Relaxed structures: LaRh2CoB

In LaRh2CoB, one Co atom in 6 was replaced by Fe or Zn. All runs used one cell of 30 atoms, in which the atoms and the lattice relaxed.

LaRh2CoB (P2/m), spin-polarized, relaxed in PBEsol:
{"group": "P2/m", "cell": {"a": 4.052, "b": 4.212, "c": 4.212, "beta": 90.03}, "sites": [["B", "1h", 0.5, 0.5, 0.5], ["Co", "1f", 0, 0.5, 0.5], ["La", "1a", 0, 0, 0], ["Rh", "1e", 0.5, 0.5, 0], ["Rh", "1g", 0.5, 0, 0.5]]}

LaRh2CoB (P2/m), spin-polarized, relaxed in r2SCAN:
{"group": "P2/m", "cell": {"a": 4.077, "b": 4.273, "c": 4.272, "beta": 90.04}, "sites": [["B", "1h", 0.5, 0.5, 0.5], ["Co", "1f", 0, 0.5, 0.5], ["La", "1a", 0, 0, 0], ["Rh", "1e", 0.5, 0.5, 0], ["Rh", "1g", 0.5, 0, 0.5]]}

LaRh2CoB (P2/m), spin-polarized, relaxed in HSE06 (doubtful):
{"group": "P2/m", "cell": {"a": 4.092, "b": 4.274, "c": 4.276, "beta": 90.02}, "sites": [["B", "1h", 0.5, 0.5, 0.5], ["Co", "1f", 0, 0.5, 0.5], ["La", "1a", 0, 0, 0], ["Rh", "1e", 0.5, 0.5, 0], ["Rh", "1g", 0.5, 0, 0.5]]}

Fe substituting for Co in LaRh2CoB (P2/m), 1 in 6, spin-polarized, relaxed in PBEsol:
{"group": "C2/m", "cell": {"a": 11.702, "b": 8.426, "c": 9.153, "beta": 106.53}, "sites": [["B", "4i", 0.0834, 0.5, 0.3336], ["B", "4i", 0.0843, 0, 0.3311], ["B", "4i", 0.2497, 0.5, 0.001], ["Co", "2d", 0, 0.5, 0.5], ["Co", "4i", 0.1665, 0.5, 0.1667], ["Co", "4i", 0.1671, 0, 0.166], ["Fe", "2c", 0, 0, 0.5], ["La", "4g", 0, 0.2489, 0], ["La", "8j", 0.1689, 0.2536, 0.6687], ["Rh", "4e", 0.25, 0.25, 0], ["Rh", "4i", 0.0826, 0.5, 0.8341], ["Rh", "4i", 0.0838, 0, 0.8316], ["Rh", "4i", 0.2489, 0, 0.5019], ["Rh", "8j", 0.0825, 0.2499, 0.3344]]}

Fe substituting for Co in LaRh2CoB (P2/m), 1 in 6, spin-polarized, relaxed in r2SCAN:
{"group": "C2/m", "cell": {"a": 11.833, "b": 8.548, "c": 9.229, "beta": 106.19}, "sites": [["B", "4i", 0.083, 0.5, 0.3335], ["B", "4i", 0.0852, 0, 0.3302], ["B", "4i", 0.2495, 0.5, 0.0018], ["Co", "2d", 0, 0.5, 0.5], ["Co", "4i", 0.1658, 0.5, 0.1665], ["Co", "4i", 0.1677, 0, 0.1646], ["Fe", "2c", 0, 0, 0.5], ["La", "4g", 0, 0.2483, 0], ["La", "8j", 0.1688, 0.2535, 0.6684], ["Rh", "4e", 0.25, 0.25, 0], ["Rh", "4i", 0.0829, 0.5, 0.8341], ["Rh", "4i", 0.0836, 0, 0.8323], ["Rh", "4i", 0.2496, 0, 0.502], ["Rh", "8j", 0.0826, 0.2503, 0.3339]]}

Fe substituting for Co in LaRh2CoB (P2/m), 1 in 6, spin-polarized, relaxed in HSE06 (doubtful):
{"group": "C2/m", "cell": {"a": 12.336, "b": 8.506, "c": 9.296, "beta": 109.44}, "sites": [["B", "4i", 0.083, 0.5, 0.3333], ["B", "4i", 0.0836, 0, 0.3327], ["B", "4i", 0.2496, 0.5, 0.9991], ["Co", "2d", 0, 0.5, 0.5], ["Co", "4i", 0.1646, 0, 0.1645], ["Co", "4i", 0.165, 0.5, 0.1647], ["Fe", "2c", 0, 0, 0.5], ["La", "4g", 0, 0.2497, 0], ["La", "8j", 0.169, 0.251, 0.6693], ["Rh", "4e", 0.25, 0.25, 0], ["Rh", "4i", 0.0816, 0.5, 0.8355], ["Rh", "4i", 0.083, 0, 0.8352], ["Rh", "4i", 0.2498, 0, 0.5018], ["Rh", "8j", 0.082, 0.2499, 0.3354]]}

Zn substituting for Co in LaRh2CoB (P2/m), 1 in 6, spin-polarized, relaxed in PBEsol:
{"group": "C2/m", "cell": {"a": 11.726, "b": 8.437, "c": 9.182, "beta": 106.63}, "sites": [["B", "4i", 0.0823, 0.5, 0.3352], ["B", "4i", 0.0915, 0, 0.3177], ["B", "4i", 0.2471, 0.5, 0.0076], ["Co", "2d", 0, 0.5, 0.5], ["Co", "4i", 0.1647, 0.5, 0.1698], ["Co", "4i", 0.1656, 0, 0.1526], ["La", "4g", 0, 0.248, 0], ["La", "8j", 0.1748, 0.2613, 0.6727], ["Rh", "4e", 0.25, 0.25, 0], ["Rh", "4i", 0.0822, 0.5, 0.8345], ["Rh", "4i", 0.0842, 0, 0.8258], ["Rh", "4i", 0.2459, 0, 0.5061], ["Rh", "8j", 0.0794, 0.2485, 0.3376], ["Zn", "2c", 0, 0, 0.5]]}

Zn substituting for Co in LaRh2CoB (P2/m), 1 in 6, spin-polarized, relaxed in r2SCAN (doubtful):
{"group": "C2/m", "cell": {"a": 11.846, "b": 8.548, "c": 9.245, "beta": 106.37}, "sites": [["B", "4i", 0.0825, 0.5, 0.3356], ["B", "4i", 0.0908, 0, 0.318], ["B", "4i", 0.2474, 0.5, 0.0051], ["Co", "2d", 0, 0.5, 0.5], ["Co", "4i", 0.1639, 0.5, 0.1684], ["Co", "4i", 0.1667, 0, 0.1551], ["La", "4g", 0, 0.2415, 0], ["La", "8j", 0.1738, 0.2634, 0.6722], ["Rh", "4e", 0.25, 0.25, 0], ["Rh", "4i", 0.0804, 0.5, 0.8355], ["Rh", "4i", 0.0856, 0, 0.8241], ["Rh", "4i", 0.2456, 0, 0.5076], ["Rh", "8j", 0.0799, 0.2491, 0.3374], ["Zn", "2c", 0, 0, 0.5]]}
